Ba2SrRu3O9 (P4/mmm)

Ba2SrRu3O9 was built from Ba2SrTi3O9 (P4/mmm; itself made from BaTiO3 by substitution) by replacing Ti by Ru.

PBEsol: plane-wave DFT (VASP), gave the structure
MACE-MPA-0: machine-learned potential, relaxed for itself

Computing times, on virtual CPUs of a shared server
Method | k-points | One run
PBEsol (VASP) | 9×9×3 | 3.3 min on 12 CPUs
MACE-MPA-0 | n/a | under 1 s on 1 CPU
One run is the wall time to compute the 15-atom cell from scratch, at fixed geometry with those k-points, plus any analysis of its bands, orbitals and charges, which differs between methods.

PBEsol often misses the gap of magnetic compounds like this one. The density of states is a broadened average over interpolated bands, and can be 20% or more from the value at the Fermi level itself. Bulk Ba2SrRu3O9 was computed with parallel spins. At its relaxed geometry under PBEsol, one antiparallel start ends within 15 meV per magnetic atom, so the true order is left open.

The crystal is tetragonal (P4/mmm). Its primitive cell in POSCAR format:
Ba2SrRu3O9
1.0
3.966 0 0
0 3.966 0
0 0 11.8655
O Ru Sr Ba
9 3 1 2
Direct
0 0 0.1691
0.5 0 0
0 0.5 0
0 0 0.5
0.5 0 0.342
0 0.5 0.342
0 0 0.8309
0.5 0 0.658
0 0.5 0.658
0 0 0
0 0 0.3364
0 0 0.6636
0.5 0.5 0.5
0.5 0.5 0.169
0.5 0.5 0.831

Property | PBEsol | MACE-MPA-0
Formation energy (eV/atom) | −1.862 | −1.871
Spin moment per atom (μB) | 0.27 | n/a
Volume per atom (Å³) | 12.44 | 13.14
Bulk modulus (GPa) | n/a | 162
Density of states within 0.4 eV of E_F (states/eV per atom) | 0.64 | n/a

It has no band gap in PBEsol, and the states at the Fermi level are mainly Ru d and O p.

At 0 K, MACE-MPA-0 finds it unstable, with imaginary vibration in a supercell of 60 atoms (down to 100i cm⁻¹).